Computed properties of Be3Zn2CdSe3Te3 (P31m)

This crystal was built from MgCdSeTe (P3m1; itself made from CdSe by substitution) by replacing Mg by Be, then replacing 66.7% of the Cd by Zn in an ordered pattern.

How was it computed?
Structure relaxed by PBEsol in the program Quantum ESPRESSO. Also run on that structure: G0W0@r2SCAN (VASP). Relaxed separately: the machine-learned potential MACE-MPA-0.

Computing times, on virtual CPUs of a shared AMD EPYC server
Method | k-points | One run
PBEsol (Quantum ESPRESSO) | 4×4×4 | 3 min on 4 CPUs
TASK (GPAW) | 4×4×4 | not given
MS1 (VASP) | 4×4×4 | not given
HSE06 (VASP) | 2×2×2 | not given
G0W0@r2SCAN (VASP) | 2×2×2 | not given
evGW@r2SCAN (VASP) | 2×2×2 | not given
MACE-MPA-0 | n/a | under 1 s on 1 CPU
One run is the wall time to compute the 12-atom cell from scratch, at fixed geometry with those k-points, plus any analysis of its bands, orbitals and charges, which differs between methods.

The G0W0@r2SCAN gap is rough, as its basis and k-mesh aren't fully converged. Spin-orbit coupling is left out of the properties listed below, though the crystal holds Te.

Where are the atoms?
The crystal is trigonal (P31m). Its primitive cell in fractional coordinates:
a, b, c = 6.615, 6.951, 6.951 Å; α, β, γ = 60°, 90°, 90°
Be 0.0161 0.3333 0.6723
Be 0.0161 0.6723 0.9944
Be 0.0161 0.9944 0.3333
Se 0.3514 0.3333 0.6857
Se 0.3514 0.6857 0.981
Se 0.3514 0.981 0.3333
Zn 0.4886 0 0
Zn 0.4886 0.6667 0.6667
Cd 0.4932 0.3333 0.3333
Te 0.8854 0 0
Te 0.9113 0.3333 0.3333
Te 0.8854 0.6667 0.6667

What does the calculation predict?
Property | Method and value
Band gap (eV) | PBEsol gives 1.31, G0W0@r2SCAN gives 2.70
Formation energy (eV/atom) | PBEsol gives −0.501, MACE-MPA-0 gives −0.555
Volume per atom (Å³) | PBEsol gives 23.07, MACE-MPA-0 gives 24.26
Mean static permittivity | PBEsol gives 9.5

In PBEsol the gap is direct in this ordered cell; the valence edge is mainly Te p and Se p; the conduction edge is mainly Zn s, Se s and Cd s. evGW@r2SCAN tends to overestimate gaps. The self-consistent evGW@r2SCAN in the program VASP gives a band gap of 2.94 eV.

What is known of its stability?
At 0 K, PBEsol finds no imaginary vibration at the zone centre.